Relaxed structures: ZnPbHg6Se8

In ZnPbHg6Se8, every Se atom was replaced by S or Te. Each began in the structure of ZnPbHg6Se8, and the atoms and the lattice relaxed within its symmetry.

ZnPbHg6Se8 (Pm), relaxed in PBEsol (VASP):
{"group": "Pm", "cell": {"a": 7.093, "b": 8.704, "c": 7.532, "beta": 90.38}, "sites": [["Hg", "1a", 0.9985, 0, 0.1635], ["Hg", "1b", 0.4991, 0.5, 0.8422], ["Hg", "2c", 0.5082, 0.2671, 0.3293], ["Hg", "2c", 0.9986, 0.2659, 0.6569], ["Pb", "1a", 0.5004, 0, 0.8518], ["Se", "1a", 0.3669, 0, 0.2198], ["Se", "1a", 0.913, 0, 0.8197], ["Se", "1b", 0.3448, 0.5, 0.1617], ["Se", "1b", 0.8759, 0.5, 0.8548], ["Se", "2c", 0.3734, 0.2647, 0.657], ["Se", "2c", 0.8814, 0.266, 0.3179], ["Zn", "1b", 0.9952, 0.5, 0.1645]]}

ZnPbHg6S8 (Pm), held on the lattice of ZnPbHg6Se8, relaxed in PBEsol (VASP):
{"group": "Pm", "cell": {"a": 7.089, "b": 8.712, "c": 7.531, "beta": 90.35}, "sites": [["Hg", "1a", 0.0112, 0, 0.1624], ["Hg", "1b", 0.4961, 0.5, 0.8432], ["Hg", "2c", 0.5037, 0.2658, 0.3323], ["Hg", "2c", 0.9996, 0.2659, 0.6592], ["Pb", "1a", 0.5012, 0, 0.8382], ["S", "1a", 0.3746, 0, 0.2047], ["S", "1a", 0.9129, 0, 0.8255], ["S", "1b", 0.3457, 0.5, 0.1628], ["S", "1b", 0.8755, 0.5, 0.8576], ["S", "2c", 0.3708, 0.2691, 0.6561], ["S", "2c", 0.8793, 0.2684, 0.3214], ["Zn", "1b", 0.9929, 0.5, 0.1677]]}
